Relaxed structures: Pt2Si

In Pt2Si at 3 GPa, every Pt atom was replaced by Co, Ru or Pd. Each began in the structure of Pt2Si, and the atoms and the lattice relaxed at 3 GPa within its symmetry.

Pt2Si (P63/mmc), at 3 GPa, relaxed in PBE (GPAW) (doubtful):
{"group": "P6_3/mmc", "cell": {"a": 4.093, "c": 6.179}, "sites": [["Pt", "2a", 0, 0, 0], ["Pt", "2c", "1/3", "2/3", 0.25], ["Si", "2d", "1/3", "2/3", 0.75]]}

Co2Si (P63/mmc), at 3 GPa, relaxed in PBE (GPAW):
{"group": "P6_3/mmc", "cell": {"a": 3.884, "c": 4.877}, "sites": [["Co", "2a", 0, 0, 0], ["Co", "2c", "1/3", "2/3", 0.25], ["Si", "2d", "1/3", "2/3", 0.75]]}

Ru2Si (P63/mmc), at 3 GPa, spin-polarized, relaxed in PBE (GPAW):
{"group": "P6_3/mmc", "cell": {"a": 4.173, "c": 5.288}, "sites": [["Ru", "2a", 0, 0, 0], ["Ru", "2c", "1/3", "2/3", 0.25], ["Si", "2d", "1/3", "2/3", 0.75]]}

Pd2Si (P63/mmc), at 3 GPa, relaxed in PBE (GPAW):
{"group": "P6_3/mmc", "cell": {"a": 4.185, "c": 5.627}, "sites": [["Pd", "2a", 0, 0, 0], ["Pd", "2c", "1/3", "2/3", 0.25], ["Si", "2d", "1/3", "2/3", 0.75]]}
